Orthorhombic Cs2PtBr3F3 from first principles

This crystal was modelled from Cs2PtF6 (Fm-3m) by replacing 50% of the F by Cl in an ordered pattern, then replacing Cl by Br.

How was it computed?
Structure relaxed by r2SCAN in our DFT code. Also run on that structure: the hybrid PBE0 (VASP). Relaxed separately: PBEsol (our DFT code).

Computing times, on virtual CPUs of a shared Intel Xeon (Granite Rapids) server
Method | k-points | One run
r2SCAN (our DFT code) | 5×5×5 | 3.1 min on 1 CPU
r2SCAN (VASP) | 5×5×5 | not given
PBEsol (our DFT code) | 5×5×5 | 87 s on 1 CPU
r2SCAN+D3(BJ)+SOC (our DFT code) | 5×5×5 | 4.6 min on 2 CPUs
PBE0 (VASP) | 3×3×3 | not given
One run is the wall time to compute the 9-atom cell from scratch, at fixed geometry with those k-points, plus any analysis of its bands, orbitals and charges, which differs between methods.

A machine-learned potential finds that this structure, once disturbed, distorts and gains at least 14 meV per atom. The PBE0 k-mesh misses a band edge, which was reached by a step of 0.36 eV along the r2SCAN bands. Spin-orbit coupling is left out of the properties listed below, though the crystal holds Pt. The formation energy's elemental references include the Br2 molecule.

What does the calculation predict?
Property | r2SCAN | PBE0 | PBEsol
Band gap (eV) | 1.84 | 3.37 | 1.56
Formation energy (eV/atom) | −1.820 | n/a | −1.654
Volume per atom (Å³) | 29.23 | n/a | 28.40
Long-wavelength refractive index | n/a | n/a | 1.77

In r2SCAN the gap is indirect; the valence edge is mainly Br p; the conduction edge is mainly Br p and Pt d.

What is known of its stability?
At 0 K, PBEsol finds it unstable, with imaginary vibration at the zone centre (down to 36i cm⁻¹).

Where are the atoms?
The crystal is orthorhombic (Fmm2). Its primitive cell in extended XYZ format, in Å:
9
Lattice="5.2084 5.3412 0 5.2084 0 -4.7285 0 5.3412 -4.7285" pbc="T T T"
F 5.094 8.716 -4.729
F 5.094 1.966 -4.729
F 8.362 5.341 -4.729
Br 5.168 5.341 -6.987
Br 5.168 5.341 -2.47
Br 2.36 5.341 -4.729
Cs 2.64 2.671 -2.364
Cs 7.848 8.012 -7.093
Pt 10.35 5.341 -4.729